Relaxed structures: MgZn2O3

A uniaxial stress strained MgZn2O3 along [010]. Positive strain is tensile. Indices refer to the conventional cell of the ordered crystal (Cm). On the hexagonal axes of the simpler crystal in which Mg and Zn aren't told apart, [010] is of the type <11-20>. The atoms and the rest of the lattice relaxed, so that the only stress is the imposed one.

MgZn2O3 (Cm), relaxed in PBE (VASP):
{"group": "Cm", "cell": {"a": 11.942, "b": 3.297, "c": 7.747, "beta": 104.2}, "sites": [["Mg", "2a", 0.2749, 0.5, 0.556], ["Mg", "2a", 0.4432, 0, 0.8899], ["O", "2a", 0.0163, 0.5, 0.1494], ["O", "2a", 0.0702, 0.5, 0.7627], ["O", "2a", 0.1835, 0, 0.4856], ["O", "2a", 0.2394, 0, 0.0941], ["O", "2a", 0.3511, 0.5, 0.8149], ["O", "2a", 0.4022, 0.5, 0.4304], ["Zn", "2a", 0.0546, 0, 0.6104], ["Zn", "2a", 0.1117, 0, 0.2239], ["Zn", "2a", 0.2232, 0.5, 0.9422], ["Zn", "2a", 0.3903, 0, 0.28]]}

MgZn2O3 (Cm), -2% uniaxial strain along [010], relaxed in PBE (VASP):
{"group": "Cm", "cell": {"a": 12.017, "b": 3.231, "c": 7.799, "beta": 104.06}, "sites": [["Mg", "2a", 0.2758, 0.5, 0.5565], ["Mg", "2a", 0.444, 0, 0.8902], ["O", "2a", 0.0148, 0.5, 0.1478], ["O", "2a", 0.0708, 0.5, 0.7653], ["O", "2a", 0.1822, 0, 0.4842], ["O", "2a", 0.2398, 0, 0.0967], ["O", "2a", 0.3498, 0.5, 0.8135], ["O", "2a", 0.4028, 0.5, 0.4329], ["Zn", "2a", 0.0546, 0, 0.6089], ["Zn", "2a", 0.1126, 0, 0.2245], ["Zn", "2a", 0.2231, 0.5, 0.9407], ["Zn", "2a", 0.3902, 0, 0.2783]]}

MgZn2O3 (Cm), -1% uniaxial strain along [010], relaxed in PBE (VASP):
{"group": "Cm", "cell": {"a": 11.98, "b": 3.264, "c": 7.773, "beta": 104.13}, "sites": [["Mg", "2a", 0.2753, 0.5, 0.5563], ["Mg", "2a", 0.4436, 0, 0.89], ["O", "2a", 0.0156, 0.5, 0.1486], ["O", "2a", 0.0705, 0.5, 0.764], ["O", "2a", 0.1828, 0, 0.4849], ["O", "2a", 0.2396, 0, 0.0954], ["O", "2a", 0.3505, 0.5, 0.8142], ["O", "2a", 0.4025, 0.5, 0.4317], ["Zn", "2a", 0.0546, 0, 0.6097], ["Zn", "2a", 0.1122, 0, 0.2242], ["Zn", "2a", 0.2232, 0.5, 0.9414], ["Zn", "2a", 0.3903, 0, 0.2791]]}

MgZn2O3 (Cm), +1% uniaxial strain along [010], relaxed in PBE (VASP):
{"group": "Cm", "cell": {"a": 11.902, "b": 3.33, "c": 7.72, "beta": 104.27}, "sites": [["Mg", "2a", 0.2744, 0.5, 0.5558], ["Mg", "2a", 0.4428, 0, 0.8897], ["O", "2a", 0.0171, 0.5, 0.1502], ["O", "2a", 0.07, 0.5, 0.7615], ["O", "2a", 0.1842, 0, 0.4863], ["O", "2a", 0.2392, 0, 0.0928], ["O", "2a", 0.3518, 0.5, 0.8156], ["O", "2a", 0.4019, 0.5, 0.4291], ["Zn", "2a", 0.0545, 0, 0.6112], ["Zn", "2a", 0.1113, 0, 0.2236], ["Zn", "2a", 0.2232, 0.5, 0.9429], ["Zn", "2a", 0.3903, 0, 0.2808]]}

MgZn2O3 (Cm), +2% uniaxial strain along [010], relaxed in PBE (VASP):
{"group": "Cm", "cell": {"a": 11.861, "b": 3.363, "c": 7.692, "beta": 104.33}, "sites": [["Mg", "2a", 0.2738, 0.5, 0.5555], ["Mg", "2a", 0.4423, 0, 0.8896], ["O", "2a", 0.0179, 0.5, 0.151], ["O", "2a", 0.0697, 0.5, 0.7602], ["O", "2a", 0.1849, 0, 0.487], ["O", "2a", 0.239, 0, 0.0915], ["O", "2a", 0.3525, 0.5, 0.8163], ["O", "2a", 0.4016, 0.5, 0.4278], ["Zn", "2a", 0.0545, 0, 0.612], ["Zn", "2a", 0.1108, 0, 0.2233], ["Zn", "2a", 0.2233, 0.5, 0.9437], ["Zn", "2a", 0.3904, 0, 0.2816]]}

MgZn2O3 (Cm), +2% uniaxial strain along [010], other dimensions held, relaxed in PBE (VASP):
{"group": "Cm", "cell": {"a": 11.942, "b": 3.363, "c": 7.747, "beta": 104.2}, "sites": [["Mg", "2a", 0.2742, 0.5, 0.5557], ["Mg", "2a", 0.4426, 0, 0.8897], ["O", "2a", 0.0175, 0.5, 0.1505], ["O", "2a", 0.07, 0.5, 0.7608], ["O", "2a", 0.1845, 0, 0.4865], ["O", "2a", 0.2391, 0, 0.0923], ["O", "2a", 0.352, 0.5, 0.8159], ["O", "2a", 0.4019, 0.5, 0.4285], ["Zn", "2a", 0.0545, 0, 0.6114], ["Zn", "2a", 0.111, 0, 0.2236], ["Zn", "2a", 0.2231, 0.5, 0.9433], ["Zn", "2a", 0.3903, 0, 0.281]]}
